Relaxed structures: Pb3Ti2SnO9

Hydrostatic pressure was applied to Pb3Ti2SnO9. The atoms and the lattice relaxed at each pressure.

Pb3Ti2SnO9 (P4/mmm), unstable to distortion according to a learned potential, relaxed in r2SCAN (VASP):
{"group": "P4/mmm", "cell": {"a": 3.996, "c": 11.93}, "sites": [["O", "1c", 0.5, 0.5, 0], ["O", "2e", 0, 0.5, 0.5], ["O", "2h", 0.5, 0.5, 0.3256], ["O", "4i", 0, 0.5, 0.1633], ["Pb", "1a", 0, 0, 0], ["Pb", "2g", 0, 0, 0.3248], ["Sn", "1d", 0.5, 0.5, 0.5], ["Ti", "2h", 0.5, 0.5, 0.1638]]}

Pb3Ti2SnO9 (P4/mmm), at 3 GPa, relaxed in r2SCAN (VASP):
{"group": "P4/mmm", "cell": {"a": 3.974, "c": 11.869}, "sites": [["O", "1c", 0.5, 0.5, 0], ["O", "2e", 0, 0.5, 0.5], ["O", "2h", 0.5, 0.5, 0.3258], ["O", "4i", 0, 0.5, 0.1633], ["Pb", "1a", 0, 0, 0], ["Pb", "2g", 0, 0, 0.325], ["Sn", "1d", 0.5, 0.5, 0.5], ["Ti", "2h", 0.5, 0.5, 0.1638]]}

Pb3Ti2SnO9 (P4/mmm), at 3 GPa, relaxed in PBEsol (VASP):
{"group": "P4/mmm", "cell": {"a": 3.961, "c": 11.823}, "sites": [["O", "1c", 0.5, 0.5, 0], ["O", "2e", 0, 0.5, 0.5], ["O", "2h", 0.5, 0.5, 0.3253], ["O", "4i", 0, 0.5, 0.1629], ["Pb", "1a", 0, 0, 0], ["Pb", "2g", 0, 0, 0.3245], ["Sn", "1d", 0.5, 0.5, 0.5], ["Ti", "2h", 0.5, 0.5, 0.1635]]}

Pb3Ti2SnO9 (P4/mmm), at 6 GPa, relaxed in r2SCAN (VASP):
{"group": "P4/mmm", "cell": {"a": 3.955, "c": 11.813}, "sites": [["O", "1c", 0.5, 0.5, 0], ["O", "2e", 0, 0.5, 0.5], ["O", "2h", 0.5, 0.5, 0.3259], ["O", "4i", 0, 0.5, 0.1633], ["Pb", "1a", 0, 0, 0], ["Pb", "2g", 0, 0, 0.3253], ["Sn", "1d", 0.5, 0.5, 0.5], ["Ti", "2h", 0.5, 0.5, 0.1639]]}

Pb3Ti2SnO9 (P4/mmm), at 6 GPa, relaxed in PBEsol (VASP):
{"group": "P4/mmm", "cell": {"a": 3.94, "c": 11.765}, "sites": [["O", "1c", 0.5, 0.5, 0], ["O", "2e", 0, 0.5, 0.5], ["O", "2h", 0.5, 0.5, 0.3254], ["O", "4i", 0, 0.5, 0.1629], ["Pb", "1a", 0, 0, 0], ["Pb", "2g", 0, 0, 0.3248], ["Sn", "1d", 0.5, 0.5, 0.5], ["Ti", "2h", 0.5, 0.5, 0.1635]]}

Pb3Ti2SnO9 (P4/mmm), at 12 GPa, relaxed in r2SCAN (VASP):
{"group": "P4/mmm", "cell": {"a": 3.919, "c": 11.71}, "sites": [["O", "1c", 0.5, 0.5, 0], ["O", "2e", 0, 0.5, 0.5], ["O", "2h", 0.5, 0.5, 0.3261], ["O", "4i", 0, 0.5, 0.1634], ["Pb", "1a", 0, 0, 0], ["Pb", "2g", 0, 0, 0.3256], ["Sn", "1d", 0.5, 0.5, 0.5], ["Ti", "2h", 0.5, 0.5, 0.1639]]}

Pb3Ti2SnO9 (P4/mmm), at 12 GPa, relaxed in PBEsol (VASP):
{"group": "P4/mmm", "cell": {"a": 3.904, "c": 11.662}, "sites": [["O", "1c", 0.5, 0.5, 0], ["O", "2e", 0, 0.5, 0.5], ["O", "2h", 0.5, 0.5, 0.3257], ["O", "4i", 0, 0.5, 0.163], ["Pb", "1a", 0, 0, 0], ["Pb", "2g", 0, 0, 0.3252], ["Sn", "1d", 0.5, 0.5, 0.5], ["Ti", "2h", 0.5, 0.5, 0.1636]]}
